Relaxed structures: AgAl5

In AgAl5, every Ag atom was replaced by Cu or Ru. Each began in the structure of AgAl5, and the atoms and the lattice relaxed within its symmetry.

AgAl5 (P2/m), relaxed in r2SCAN (VASP):
{"group": "P2/m", "cell": {"a": 4.845, "b": 2.852, "c": 7.026, "beta": 90.31}, "sites": [["Ag", "1a", 0, 0, 0], ["Al", "1e", 0.5, 0.5, 0], ["Al", "2m", 0.3322, 0, 0.3354], ["Al", "2n", 0.1711, 0.5, 0.6627]]}

AgAl5 (P2/m), relaxed in PBEsol (VASP):
{"group": "P2/m", "cell": {"a": 4.857, "b": 2.876, "c": 6.991, "beta": 90.32}, "sites": [["Ag", "1a", 0, 0, 0], ["Al", "1e", 0.5, 0.5, 0], ["Al", "2m", 0.3317, 0, 0.3354], ["Al", "2n", 0.1699, 0.5, 0.6648]]}

AgAl5 (P2/m), relaxed in MS-PBEl (VASP):
{"group": "P2/m", "cell": {"a": 4.873, "b": 2.902, "c": 7.009, "beta": 90.37}, "sites": [["Ag", "1a", 0, 0, 0], ["Al", "1e", 0.5, 0.5, 0], ["Al", "2m", 0.3313, 0, 0.3355], ["Al", "2n", 0.1705, 0.5, 0.6652]]}

AgAl5 (P2/m), relaxed in WC (SIESTA):
{"group": "P2/m", "cell": {"a": 4.867, "b": 2.872, "c": 7.018, "beta": 90.19}, "sites": [["Ag", "1a", 0, 0, 0], ["Al", "1e", 0.5, 0.5, 0], ["Al", "2m", 0.3324, 0, 0.3353], ["Al", "2n", 0.1693, 0.5, 0.6648]]}

CuAl5 (P2/m), relaxed in r2SCAN (VASP):
{"group": "P2/m", "cell": {"a": 4.77, "b": 2.784, "c": 6.811, "beta": 90.9}, "sites": [["Al", "1e", 0.5, 0.5, 0], ["Al", "2m", 0.3324, 0, 0.6645], ["Al", "2n", 0.1596, 0.5, 0.321], ["Cu", "1a", 0, 0, 0]]}

CuAl5 (P2/m), relaxed in MS-PBEl (VASP):
{"group": "P2/m", "cell": {"a": 4.822, "b": 2.771, "c": 6.957, "beta": 92.73}, "sites": [["Al", "1e", 0.5, 0.5, 0], ["Al", "2m", 0.3368, 0, 0.6612], ["Al", "2n", 0.1536, 0.5, 0.3143], ["Cu", "1a", 0, 0, 0]]}

CuAl5 (P2/m), relaxed in WC (SIESTA):
{"group": "P2/m", "cell": {"a": 4.815, "b": 2.775, "c": 6.871, "beta": 91.54}, "sites": [["Al", "1e", 0.5, 0.5, 0], ["Al", "2m", 0.3335, 0, 0.6638], ["Al", "2n", 0.1576, 0.5, 0.3179], ["Cu", "1a", 0, 0, 0]]}

RuAl5 (P2/m), relaxed in PBEsol (VASP):
{"group": "P2/m", "cell": {"a": 4.643, "b": 2.941, "c": 6.568, "beta": 90.46}, "sites": [["Al", "1e", 0.5, 0.5, 0], ["Al", "2m", 0.335, 0, 0.6677], ["Al", "2n", 0.1527, 0.5, 0.3138], ["Ru", "1a", 0, 0, 0]]}

RuAl5 (P2/m), relaxed in MS-PBEl (VASP):
{"group": "P2/m", "cell": {"a": 4.644, "b": 2.969, "c": 6.604, "beta": 90.31}, "sites": [["Al", "1e", 0.5, 0.5, 0], ["Al", "2m", 0.3399, 0, 0.6688], ["Al", "2n", 0.1491, 0.5, 0.3132], ["Ru", "1a", 0, 0, 0]]}

RuAl5 (P2/m), relaxed in WC (SIESTA):
{"group": "P2/m", "cell": {"a": 4.666, "b": 2.941, "c": 6.597, "beta": 90.37}, "sites": [["Al", "1e", 0.5, 0.5, 0], ["Al", "2m", 0.3351, 0, 0.6677], ["Al", "2n", 0.1537, 0.5, 0.3153], ["Ru", "1a", 0, 0, 0]]}

CuAl5 (P2/m), held on the lattice of AgAl5, relaxed in r2SCAN (VASP):
{"group": "P2/m", "cell": {"a": 4.847, "b": 2.854, "c": 7.02, "beta": 90.31}, "sites": [["Al", "1e", 0.5, 0.5, 0], ["Al", "2m", 0.3311, 0, 0.3339], ["Al", "2n", 0.1612, 0.5, 0.6783], ["Cu", "1a", 0, 0, 0]]}

CuAl5 (P2/m), held on the lattice of AgAl5, relaxed in PBEsol (VASP):
{"group": "P2/m", "cell": {"a": 4.857, "b": 2.876, "c": 6.992, "beta": 90.31}, "sites": [["Al", "1e", 0.5, 0.5, 0], ["Al", "2m", 0.3307, 0, 0.334], ["Al", "2n", 0.1597, 0.5, 0.6805], ["Cu", "1a", 0, 0, 0]]}

CuAl5 (P2/m), held on the lattice of AgAl5, relaxed in MS-PBEl (VASP):
{"group": "P2/m", "cell": {"a": 4.873, "b": 2.902, "c": 7.009, "beta": 90.38}, "sites": [["Al", "1e", 0.5, 0.5, 0], ["Al", "2m", 0.331, 0, 0.3345], ["Al", "2n", 0.1582, 0.5, 0.6818], ["Cu", "1a", 0, 0, 0]]}

CuAl5 (P2/m), held on the lattice of AgAl5, relaxed in WC (SIESTA):
{"group": "P2/m", "cell": {"a": 4.869, "b": 2.872, "c": 7.016, "beta": 90.18}, "sites": [["Al", "1e", 0.5, 0.5, 0], ["Al", "2m", 0.3317, 0, 0.334], ["Al", "2n", 0.1585, 0.5, 0.6816], ["Cu", "1a", 0, 0, 0]]}
